Relaxed structures: KLaHf2O6

Hydrostatic pressure was applied to KLaHf2O6. The atoms and the lattice relaxed at each pressure.

KLaHf2O6 (Amm2), at 2.5 GPa, relaxed in PBEsol (VASP):
{"group": "Amm2", "cell": {"a": 8.189, "b": 5.718, "c": 5.734}, "sites": [["Hf", "4c", 0.253, 0, 0.5033], ["K", "2b", 0.5, 0, 0.0036], ["La", "2a", 0, 0, 0.9801], ["O", "2a", 0, 0, 0.5223], ["O", "2b", 0.5, 0, 0.508], ["O", "8f", 0.2184, 0.2477, 0.7593]]}

KLaHf2O6 (Amm2), at 5 GPa, relaxed in PBEsol (VASP):
{"group": "Amm2", "cell": {"a": 8.16, "b": 5.692, "c": 5.7}, "sites": [["Hf", "4c", 0.2531, 0, 0.504], ["K", "2b", 0.5, 0, 0.0046], ["La", "2a", 0, 0, 0.9881], ["O", "2a", 0, 0, 0.5181], ["O", "2b", 0.5, 0, 0.508], ["O", "8f", 0.2179, 0.2488, 0.7577]]}

KLaHf2O6 (Amm2), at 7.5 GPa, relaxed in PBEsol (VASP):
{"group": "Amm2", "cell": {"a": 8.133, "b": 5.668, "c": 5.669}, "sites": [["Hf", "4c", 0.2533, 0, 0.505], ["K", "2b", 0.5, 0, 0.0053], ["La", "2a", 0, 0, 0.9984], ["O", "2a", 0, 0, 0.5113], ["O", "2b", 0.5, 0, 0.507], ["O", "8f", 0.2176, 0.2496, 0.7564]]}
